Relaxed structures: Ga5AlP6

Biaxial strain was applied to Ga5AlP6 in the (0001) plane. Positive strain is tensile. The atoms and the rest of the lattice relaxed, so that the only stress is the imposed one.

Ga5AlP6 (P3m1), -1% biaxial strain in the (0001) plane, relaxed in PBE:
{"group": "P3m1", "cell": {"a": 3.844, "c": 19.258}, "sites": [["Al", "1b", "1/3", "2/3", 0.6666], ["Ga", "1b", "1/3", "2/3", 0.333], ["Ga", "1b", "1/3", "2/3", 0.9997], ["Ga", "1c", "2/3", "1/3", 0.1664], ["Ga", "1c", "2/3", "1/3", 0.4996], ["Ga", "1c", "2/3", "1/3", 0.833], ["P", "1b", "1/3", "2/3", 0.2089], ["P", "1b", "1/3", "2/3", 0.5425], ["P", "1b", "1/3", "2/3", 0.8756], ["P", "1c", "2/3", "1/3", 0.0423], ["P", "1c", "2/3", "1/3", 0.3755], ["P", "1c", "2/3", "1/3", 0.7089]]}

Ga5AlP6 (P3m1), -0.5% biaxial strain in the (0001) plane, relaxed in PBE:
{"group": "P3m1", "cell": {"a": 3.863, "c": 19.221}, "sites": [["Al", "1b", "1/3", "2/3", 0.6668], ["Ga", "1b", "1/3", "2/3", 0.3332], ["Ga", "1b", "1/3", "2/3", 0.9998], ["Ga", "1c", "2/3", "1/3", 0.1665], ["Ga", "1c", "2/3", "1/3", 0.4998], ["Ga", "1c", "2/3", "1/3", 0.8331], ["P", "1b", "1/3", "2/3", 0.2088], ["P", "1b", "1/3", "2/3", 0.5424], ["P", "1b", "1/3", "2/3", 0.8754], ["P", "1c", "2/3", "1/3", 0.0421], ["P", "1c", "2/3", "1/3", 0.3754], ["P", "1c", "2/3", "1/3", 0.7086]]}

Ga5AlP6 (P3m1), +0.5% biaxial strain in the (0001) plane, relaxed in PBE:
{"group": "P3m1", "cell": {"a": 3.902, "c": 19.152}, "sites": [["Al", "1b", "1/3", "2/3", 0.6671], ["Ga", "1b", "1/3", "2/3", 0.0001], ["Ga", "1b", "1/3", "2/3", 0.3335], ["Ga", "1c", "2/3", "1/3", 0.1668], ["Ga", "1c", "2/3", "1/3", 0.5001], ["Ga", "1c", "2/3", "1/3", 0.8333], ["P", "1b", "1/3", "2/3", 0.2085], ["P", "1b", "1/3", "2/3", 0.5422], ["P", "1b", "1/3", "2/3", 0.8751], ["P", "1c", "2/3", "1/3", 0.0418], ["P", "1c", "2/3", "1/3", 0.3752], ["P", "1c", "2/3", "1/3", 0.7082]]}

Ga5AlP6 (P3m1), +1% biaxial strain in the (0001) plane, relaxed in PBE:
{"group": "P3m1", "cell": {"a": 3.922, "c": 19.118}, "sites": [["Al", "1b", "1/3", "2/3", 0.6673], ["Ga", "1b", "1/3", "2/3", 0.0002], ["Ga", "1b", "1/3", "2/3", 0.3337], ["Ga", "1c", "2/3", "1/3", 0.167], ["Ga", "1c", "2/3", "1/3", 0.5003], ["Ga", "1c", "2/3", "1/3", 0.8334], ["P", "1b", "1/3", "2/3", 0.2084], ["P", "1b", "1/3", "2/3", 0.5421], ["P", "1b", "1/3", "2/3", 0.8749], ["P", "1c", "2/3", "1/3", 0.0416], ["P", "1c", "2/3", "1/3", 0.3751], ["P", "1c", "2/3", "1/3", 0.708]]}

Ga5AlP6 (P3m1), +1% biaxial strain in the (0001) plane, other dimensions held, relaxed in PBE:
{"group": "P3m1", "cell": {"a": 3.922, "c": 19.186}, "sites": [["Al", "1b", "1/3", "2/3", 0.6672], ["Ga", "1b", "1/3", "2/3", 0.0002], ["Ga", "1b", "1/3", "2/3", 0.3336], ["Ga", "1c", "2/3", "1/3", 0.1669], ["Ga", "1c", "2/3", "1/3", 0.5002], ["Ga", "1c", "2/3", "1/3", 0.8333], ["P", "1b", "1/3", "2/3", 0.2085], ["P", "1b", "1/3", "2/3", 0.5422], ["P", "1b", "1/3", "2/3", 0.875], ["P", "1c", "2/3", "1/3", 0.0417], ["P", "1c", "2/3", "1/3", 0.3751], ["P", "1c", "2/3", "1/3", 0.7081]]}
